Relaxed structures: In7PAs4Sb2

In In7PAs4Sb2, every In atom was replaced by Al or Ga. Each began in the structure of In7PAs4Sb2, and the atoms and the lattice relaxed within its symmetry.

In7PAs4Sb2 (R3m), relaxed in r2SCAN (our DFT code):
{"group": "R3m", "cell": {"a": 4.39, "c": 75.39}, "sites": [["As", "3a", 0, 0, 0.5739], ["As", "3a", 0, 0, 0.7106], ["As", "3a", 0, 0, 0.8609], ["As", "3a", 0, 0, 0.9976], ["In", "3a", 0, 0, 0.1074], ["In", "3a", 0, 0, 0.2518], ["In", "3a", 0, 0, 0.3885], ["In", "3a", 0, 0, 0.5388], ["In", "3a", 0, 0, 0.6754], ["In", "3a", 0, 0, 0.826], ["In", "3a", 0, 0, 0.9624], ["P", "3a", 0, 0, 0.2859], ["Sb", "3a", 0, 0, 0.1447], ["Sb", "3a", 0, 0, 0.4261]]}

In7PAs4Sb2 (R3m), relaxed in BEEF-vdW (VASP):
{"group": "R3m", "cell": {"a": 4.474, "c": 76.826}, "sites": [["As", "3a", 0, 0, 0.574], ["As", "3a", 0, 0, 0.7105], ["As", "3a", 0, 0, 0.8609], ["As", "3a", 0, 0, 0.9975], ["In", "3a", 0, 0, 0.1074], ["In", "3a", 0, 0, 0.252], ["In", "3a", 0, 0, 0.3884], ["In", "3a", 0, 0, 0.5389], ["In", "3a", 0, 0, 0.6753], ["In", "3a", 0, 0, 0.826], ["In", "3a", 0, 0, 0.9623], ["P", "3a", 0, 0, 0.2859], ["Sb", "3a", 0, 0, 0.1447], ["Sb", "3a", 0, 0, 0.4262]]}

In7PAs4Sb2 (R3m), relaxed in r2SCAN+D3(BJ)-ATM (our DFT code):
{"group": "R3m", "cell": {"a": 4.372, "c": 75.089}, "sites": [["As", "3a", 0, 0, 0.5739], ["As", "3a", 0, 0, 0.7106], ["As", "3a", 0, 0, 0.8609], ["As", "3a", 0, 0, 0.9976], ["In", "3a", 0, 0, 0.1074], ["In", "3a", 0, 0, 0.2518], ["In", "3a", 0, 0, 0.3885], ["In", "3a", 0, 0, 0.5388], ["In", "3a", 0, 0, 0.6754], ["In", "3a", 0, 0, 0.826], ["In", "3a", 0, 0, 0.9624], ["P", "3a", 0, 0, 0.2859], ["Sb", "3a", 0, 0, 0.1446], ["Sb", "3a", 0, 0, 0.4261]]}

In7PAs4Sb2 (R3m), relaxed in HSE06 (our DFT code):
{"group": "R3m", "cell": {"a": 4.387, "c": 75.282}, "sites": [["As", "3a", 0, 0, 0.5738], ["As", "3a", 0, 0, 0.7108], ["As", "3a", 0, 0, 0.8607], ["As", "3a", 0, 0, 0.9977], ["In", "3a", 0, 0, 0.1073], ["In", "3a", 0, 0, 0.2517], ["In", "3a", 0, 0, 0.3888], ["In", "3a", 0, 0, 0.5386], ["In", "3a", 0, 0, 0.6756], ["In", "3a", 0, 0, 0.8256], ["In", "3a", 0, 0, 0.9625], ["P", "3a", 0, 0, 0.2858], ["Sb", "3a", 0, 0, 0.1446], ["Sb", "3a", 0, 0, 0.4263]]}

In7PAs4Sb2 (R3m), relaxed in LDA (CP2K):
{"group": "R3m", "cell": {"a": 4.341, "c": 74.445}, "sites": [["As", "3a", 0, 0, 0.574], ["As", "3a", 0, 0, 0.7107], ["As", "3a", 0, 0, 0.8609], ["As", "3a", 0, 0, 0.9976], ["In", "3a", 0, 0, 0.1074], ["In", "3a", 0, 0, 0.2519], ["In", "3a", 0, 0, 0.3885], ["In", "3a", 0, 0, 0.5388], ["In", "3a", 0, 0, 0.6753], ["In", "3a", 0, 0, 0.8259], ["In", "3a", 0, 0, 0.9623], ["P", "3a", 0, 0, 0.286], ["Sb", "3a", 0, 0, 0.1446], ["Sb", "3a", 0, 0, 0.4261]]}

Al7PAs4Sb2 (R3m), relaxed in r2SCAN (our DFT code):
{"group": "R3m", "cell": {"a": 4.093, "c": 70.367}, "sites": [["Al", "3a", 0, 0, 0.1073], ["Al", "3a", 0, 0, 0.252], ["Al", "3a", 0, 0, 0.388], ["Al", "3a", 0, 0, 0.5391], ["Al", "3a", 0, 0, 0.6752], ["Al", "3a", 0, 0, 0.8264], ["Al", "3a", 0, 0, 0.9624], ["As", "3a", 0, 0, 0.5741], ["As", "3a", 0, 0, 0.7102], ["As", "3a", 0, 0, 0.8613], ["As", "3a", 0, 0, 0.9974], ["P", "3a", 0, 0, 0.2858], ["Sb", "3a", 0, 0, 0.1449], ["Sb", "3a", 0, 0, 0.4258]]}

Al7PAs4Sb2 (R3m), relaxed in PBEsol (our DFT code):
{"group": "R3m", "cell": {"a": 4.087, "c": 70.247}, "sites": [["Al", "3a", 0, 0, 0.0377], ["Al", "3a", 0, 0, 0.1736], ["Al", "3a", 0, 0, 0.3248], ["Al", "3a", 0, 0, 0.4608], ["Al", "3a", 0, 0, 0.612], ["Al", "3a", 0, 0, 0.7479], ["Al", "3a", 0, 0, 0.8927], ["As", "3a", 0, 0, 0.0026], ["As", "3a", 0, 0, 0.1386], ["As", "3a", 0, 0, 0.2898], ["As", "3a", 0, 0, 0.4258], ["P", "3a", 0, 0, 0.7142], ["Sb", "3a", 0, 0, 0.5743], ["Sb", "3a", 0, 0, 0.8551]]}

Al7PAs4Sb2 (R3m), relaxed in BEEF-vdW (VASP):
{"group": "R3m", "cell": {"a": 4.137, "c": 71.146}, "sites": [["Al", "3a", 0, 0, 0.0377], ["Al", "3a", 0, 0, 0.1736], ["Al", "3a", 0, 0, 0.3249], ["Al", "3a", 0, 0, 0.4608], ["Al", "3a", 0, 0, 0.612], ["Al", "3a", 0, 0, 0.7478], ["Al", "3a", 0, 0, 0.8927], ["As", "3a", 0, 0, 0.0027], ["As", "3a", 0, 0, 0.1386], ["As", "3a", 0, 0, 0.2899], ["As", "3a", 0, 0, 0.4258], ["P", "3a", 0, 0, 0.7142], ["Sb", "3a", 0, 0, 0.5742], ["Sb", "3a", 0, 0, 0.8551]]}

Al7PAs4Sb2 (R3m), relaxed in r2SCAN+D3(BJ)-ATM (our DFT code):
{"group": "R3m", "cell": {"a": 4.078, "c": 70.113}, "sites": [["Al", "3a", 0, 0, 0.0376], ["Al", "3a", 0, 0, 0.1736], ["Al", "3a", 0, 0, 0.3248], ["Al", "3a", 0, 0, 0.4609], ["Al", "3a", 0, 0, 0.612], ["Al", "3a", 0, 0, 0.748], ["Al", "3a", 0, 0, 0.8927], ["As", "3a", 0, 0, 0.0026], ["As", "3a", 0, 0, 0.1387], ["As", "3a", 0, 0, 0.2898], ["As", "3a", 0, 0, 0.4259], ["P", "3a", 0, 0, 0.7142], ["Sb", "3a", 0, 0, 0.5742], ["Sb", "3a", 0, 0, 0.8551]]}

Al7PAs4Sb2 (R3m), relaxed in HSE06 (our DFT code):
{"group": "R3m", "cell": {"a": 4.093, "c": 70.371}, "sites": [["Al", "3a", 0, 0, 0.0376], ["Al", "3a", 0, 0, 0.1737], ["Al", "3a", 0, 0, 0.3248], ["Al", "3a", 0, 0, 0.4609], ["Al", "3a", 0, 0, 0.6119], ["Al", "3a", 0, 0, 0.748], ["Al", "3a", 0, 0, 0.8927], ["As", "3a", 0, 0, 0.0026], ["As", "3a", 0, 0, 0.1387], ["As", "3a", 0, 0, 0.2897], ["As", "3a", 0, 0, 0.4259], ["P", "3a", 0, 0, 0.7142], ["Sb", "3a", 0, 0, 0.5741], ["Sb", "3a", 0, 0, 0.8551]]}

Al7PAs4Sb2 (R3m), relaxed in LDA (CP2K):
{"group": "R3m", "cell": {"a": 4.056, "c": 69.661}, "sites": [["Al", "3a", 0, 0, 0.0376], ["Al", "3a", 0, 0, 0.1738], ["Al", "3a", 0, 0, 0.3247], ["Al", "3a", 0, 0, 0.461], ["Al", "3a", 0, 0, 0.6118], ["Al", "3a", 0, 0, 0.748], ["Al", "3a", 0, 0, 0.8928], ["As", "3a", 0, 0, 0.0025], ["As", "3a", 0, 0, 0.1388], ["As", "3a", 0, 0, 0.2896], ["As", "3a", 0, 0, 0.426], ["P", "3a", 0, 0, 0.7142], ["Sb", "3a", 0, 0, 0.5741], ["Sb", "3a", 0, 0, 0.8551]]}

Ga7PAs4Sb2 (R3m), relaxed in r2SCAN (our DFT code):
{"group": "R3m", "cell": {"a": 4.083, "c": 70.037}, "sites": [["As", "3a", 0, 0, 0.5739], ["As", "3a", 0, 0, 0.7105], ["As", "3a", 0, 0, 0.8609], ["As", "3a", 0, 0, 0.9975], ["Ga", "3a", 0, 0, 0.1074], ["Ga", "3a", 0, 0, 0.2519], ["Ga", "3a", 0, 0, 0.3885], ["Ga", "3a", 0, 0, 0.5388], ["Ga", "3a", 0, 0, 0.6754], ["Ga", "3a", 0, 0, 0.826], ["Ga", "3a", 0, 0, 0.9624], ["P", "3a", 0, 0, 0.2857], ["Sb", "3a", 0, 0, 0.1449], ["Sb", "3a", 0, 0, 0.4263]]}

Ga7PAs4Sb2 (R3m), relaxed in PBEsol (our DFT code):
{"group": "R3m", "cell": {"a": 4.075, "c": 69.882}, "sites": [["As", "3a", 0, 0, 0.0026], ["As", "3a", 0, 0, 0.139], ["As", "3a", 0, 0, 0.2896], ["As", "3a", 0, 0, 0.4259], ["Ga", "3a", 0, 0, 0.0378], ["Ga", "3a", 0, 0, 0.1738], ["Ga", "3a", 0, 0, 0.3248], ["Ga", "3a", 0, 0, 0.461], ["Ga", "3a", 0, 0, 0.6117], ["Ga", "3a", 0, 0, 0.748], ["Ga", "3a", 0, 0, 0.8926], ["P", "3a", 0, 0, 0.7142], ["Sb", "3a", 0, 0, 0.5739], ["Sb", "3a", 0, 0, 0.8552]]}

Ga7PAs4Sb2 (R3m), relaxed in BEEF-vdW (VASP):
{"group": "R3m", "cell": {"a": 4.161, "c": 71.381}, "sites": [["As", "3a", 0, 0, 0.5741], ["As", "3a", 0, 0, 0.7103], ["As", "3a", 0, 0, 0.861], ["As", "3a", 0, 0, 0.9974], ["Ga", "3a", 0, 0, 0.1074], ["Ga", "3a", 0, 0, 0.2521], ["Ga", "3a", 0, 0, 0.3882], ["Ga", "3a", 0, 0, 0.5391], ["Ga", "3a", 0, 0, 0.6751], ["Ga", "3a", 0, 0, 0.8262], ["Ga", "3a", 0, 0, 0.9622], ["P", "3a", 0, 0, 0.2857], ["Sb", "3a", 0, 0, 0.1449], ["Sb", "3a", 0, 0, 0.4262]]}

Ga7PAs4Sb2 (R3m), relaxed in HSE06 (our DFT code):
{"group": "R3m", "cell": {"a": 4.089, "c": 70.185}, "sites": [["As", "3a", 0, 0, 0.0024], ["As", "3a", 0, 0, 0.1392], ["As", "3a", 0, 0, 0.2894], ["As", "3a", 0, 0, 0.4262], ["Ga", "3a", 0, 0, 0.0375], ["Ga", "3a", 0, 0, 0.1742], ["Ga", "3a", 0, 0, 0.3245], ["Ga", "3a", 0, 0, 0.4613], ["Ga", "3a", 0, 0, 0.6113], ["Ga", "3a", 0, 0, 0.7482], ["Ga", "3a", 0, 0, 0.8926], ["P", "3a", 0, 0, 0.7143], ["Sb", "3a", 0, 0, 0.5736], ["Sb", "3a", 0, 0, 0.8552]]}

Ga7PAs4Sb2 (R3m), relaxed in LDA (CP2K):
{"group": "R3m", "cell": {"a": 4.047, "c": 69.352}, "sites": [["As", "3a", 0, 0, 0.574], ["As", "3a", 0, 0, 0.7105], ["As", "3a", 0, 0, 0.8609], ["As", "3a", 0, 0, 0.9975], ["Ga", "3a", 0, 0, 0.1073], ["Ga", "3a", 0, 0, 0.252], ["Ga", "3a", 0, 0, 0.3884], ["Ga", "3a", 0, 0, 0.5389], ["Ga", "3a", 0, 0, 0.6753], ["Ga", "3a", 0, 0, 0.826], ["Ga", "3a", 0, 0, 0.9623], ["P", "3a", 0, 0, 0.2858], ["Sb", "3a", 0, 0, 0.1448], ["Sb", "3a", 0, 0, 0.4262]]}

Ga7PAs4Sb2 (R3m), held on the lattice of In7PAs4Sb2, relaxed in r2SCAN (our DFT code):
{"group": "R3m", "cell": {"a": 4.39, "c": 75.392}, "sites": [["As", "3a", 0, 0, 0.5738], ["As", "3a", 0, 0, 0.7102], ["As", "3a", 0, 0, 0.8608], ["As", "3a", 0, 0, 0.9972], ["Ga", "3a", 0, 0, 0.1074], ["Ga", "3a", 0, 0, 0.252], ["Ga", "3a", 0, 0, 0.3881], ["Ga", "3a", 0, 0, 0.5391], ["Ga", "3a", 0, 0, 0.675], ["Ga", "3a", 0, 0, 0.8263], ["Ga", "3a", 0, 0, 0.9623], ["P", "3a", 0, 0, 0.2852], ["Sb", "3a", 0, 0, 0.1456], ["Sb", "3a", 0, 0, 0.427]]}

Ga7PAs4Sb2 (R3m), held on the lattice of In7PAs4Sb2, relaxed in PBEsol (our DFT code):
{"group": "R3m", "cell": {"a": 4.371, "c": 75.015}, "sites": [["As", "3a", 0, 0, 0.0028], ["As", "3a", 0, 0, 0.1391], ["As", "3a", 0, 0, 0.2898], ["As", "3a", 0, 0, 0.4261], ["Ga", "3a", 0, 0, 0.0378], ["Ga", "3a", 0, 0, 0.1737], ["Ga", "3a", 0, 0, 0.325], ["Ga", "3a", 0, 0, 0.4608], ["Ga", "3a", 0, 0, 0.6119], ["Ga", "3a", 0, 0, 0.748], ["Ga", "3a", 0, 0, 0.8926], ["P", "3a", 0, 0, 0.7148], ["Sb", "3a", 0, 0, 0.5731], ["Sb", "3a", 0, 0, 0.8546]]}

Ga7PAs4Sb2 (R3m), held on the lattice of In7PAs4Sb2, relaxed in BEEF-vdW (VASP):
{"group": "R3m", "cell": {"a": 4.474, "c": 76.83}, "sites": [["As", "3a", 0, 0, 0.574], ["As", "3a", 0, 0, 0.7101], ["As", "3a", 0, 0, 0.8609], ["As", "3a", 0, 0, 0.9971], ["Ga", "3a", 0, 0, 0.1073], ["Ga", "3a", 0, 0, 0.2522], ["Ga", "3a", 0, 0, 0.388], ["Ga", "3a", 0, 0, 0.5393], ["Ga", "3a", 0, 0, 0.6749], ["Ga", "3a", 0, 0, 0.8264], ["Ga", "3a", 0, 0, 0.9621], ["P", "3a", 0, 0, 0.2851], ["Sb", "3a", 0, 0, 0.1456], ["Sb", "3a", 0, 0, 0.427]]}

Ga7PAs4Sb2 (R3m), held on the lattice of In7PAs4Sb2, relaxed in HSE06 (our DFT code):
{"group": "R3m", "cell": {"a": 4.386, "c": 75.287}, "sites": [["As", "3a", 0, 0, 0.0026], ["As", "3a", 0, 0, 0.1394], ["As", "3a", 0, 0, 0.2895], ["As", "3a", 0, 0, 0.4263], ["Ga", "3a", 0, 0, 0.0376], ["Ga", "3a", 0, 0, 0.1742], ["Ga", "3a", 0, 0, 0.3246], ["Ga", "3a", 0, 0, 0.4612], ["Ga", "3a", 0, 0, 0.6113], ["Ga", "3a", 0, 0, 0.7481], ["Ga", "3a", 0, 0, 0.8927], ["P", "3a", 0, 0, 0.7149], ["Sb", "3a", 0, 0, 0.5729], ["Sb", "3a", 0, 0, 0.8546]]}

Ga7PAs4Sb2 (R3m), held on the lattice of In7PAs4Sb2, relaxed in LDA (CP2K):
{"group": "R3m", "cell": {"a": 4.342, "c": 74.443}, "sites": [["As", "3a", 0, 0, 0.0027], ["As", "3a", 0, 0, 0.1392], ["As", "3a", 0, 0, 0.2897], ["As", "3a", 0, 0, 0.4261], ["Ga", "3a", 0, 0, 0.0377], ["Ga", "3a", 0, 0, 0.1739], ["Ga", "3a", 0, 0, 0.3249], ["Ga", "3a", 0, 0, 0.4609], ["Ga", "3a", 0, 0, 0.6117], ["Ga", "3a", 0, 0, 0.748], ["Ga", "3a", 0, 0, 0.8927], ["P", "3a", 0, 0, 0.7147], ["Sb", "3a", 0, 0, 0.573], ["Sb", "3a", 0, 0, 0.8546]]}
